Tetragonal CaMnZn2 from first principles

The starting structure is that of CaMnBi2 (P4/nmm), with Bi replaced by Zn.

How was it computed?
The geometry is from PBEsol (VASP, 500 eV cutoff) under symmetry constraints. Values from the machine-learned potential MACE-MPA-0 follow a separate relaxation.

Computing times, on virtual CPUs of a shared server
Method | k-points | One run
PBEsol (VASP) | 9×9×4 | 1.7 min on 12 CPUs
MACE-MPA-0 | n/a | under 1 s on 1 CPU
One run is the wall time to compute the 8-atom cell from scratch, at fixed geometry with those k-points, plus any analysis of its bands, orbitals and charges, which differs between methods.

The density of states is a broadened average over interpolated bands, and can be 20% or more from the value at the Fermi level itself. The formation energy's elemental references include antiferromagnetic fcc Mn. Bulk CaMnZn2 was computed with parallel spins. At its relaxed geometry under PBEsol, one antiparallel start ends about 30 meV per magnetic atom higher, and no other order was tried.

Where are the atoms?
{"space_group": "P4/nmm (No. 129, origin choice 1)", "abc_angstrom": [4.049, 4.049, 9.606], "angles": [90, 90, 90], "sites": [["Ca", "2c", 0.5, 0, 0.2556], ["Mn", "2a", 0, 0, 0], ["Zn", "2b", 0, 0, 0.5], ["Zn", "2c", 0, 0.5, 0.1537]]}

What does the calculation predict?
Formation energy (eV/atom): PBEsol gives 0.180, MACE-MPA-0 gives 0.077
Spin moment per atom (μB): PBEsol gives 0.74
Volume per atom (Å³): PBEsol gives 19.68, MACE-MPA-0 gives 20.99
Bulk modulus (GPa): MACE-MPA-0 gives 38
Density of states at E_F (states/eV per atom): PBEsol gives 0.71

It has no band gap in PBEsol.

What is known of its stability?
At 0 K, MACE-MPA-0 finds no imaginary vibration in a supercell of 32 atoms. In PBEsol it is unstable against its elements.